Relaxed structures: CdO

Biaxial strain was applied to CdO in the (11-20) plane. Positive strain is tensile. The atoms and the rest of the lattice relaxed, so that the only stress is the imposed one.

CdO (P63mc), -2% biaxial strain in the (11-20) plane, relaxed in PBEsol (VASP):
{"group": "Cmc2_1", "cell": {"a": 3.742, "b": 6.175, "c": 5.574}, "sites": [["Cd", "4a", 0, 0.3297, 0.0089], ["O", "4a", 0, 0.3277, 0.6108]]}

CdO (P63mc), -1% biaxial strain in the (11-20) plane, relaxed in PBEsol (VASP):
{"group": "Cmc2_1", "cell": {"a": 3.69, "b": 6.238, "c": 5.63}, "sites": [["Cd", "4a", 0, 0.3315, 0.0067], ["O", "4a", 0, 0.3306, 0.613]]}

CdO (P63mc), +1% biaxial strain in the (11-20) plane, relaxed in PBEsol (VASP):
{"group": "Cmc2_1", "cell": {"a": 3.586, "b": 6.364, "c": 5.744}, "sites": [["Cd", "4a", 0, 0.3352, 0.5027], ["O", "4a", 0, 0.3358, 0.117]]}

CdO (P63mc), +2% biaxial strain in the (11-20) plane, relaxed in PBEsol (VASP):
{"group": "Cmc2_1", "cell": {"a": 3.536, "b": 6.427, "c": 5.801}, "sites": [["Cd", "4a", 0, 0.3367, 0.501], ["O", "4a", 0, 0.3382, 0.1187]]}

CdO (P63mc), +2% biaxial strain in the (11-20) plane, other dimensions held, relaxed in PBEsol (VASP):
{"group": "Cmc2_1", "cell": {"a": 3.638, "b": 6.427, "c": 5.801}, "sites": [["Cd", "4a", 0, 0.3346, 0.5028], ["O", "4a", 0, 0.3354, 0.1169]]}
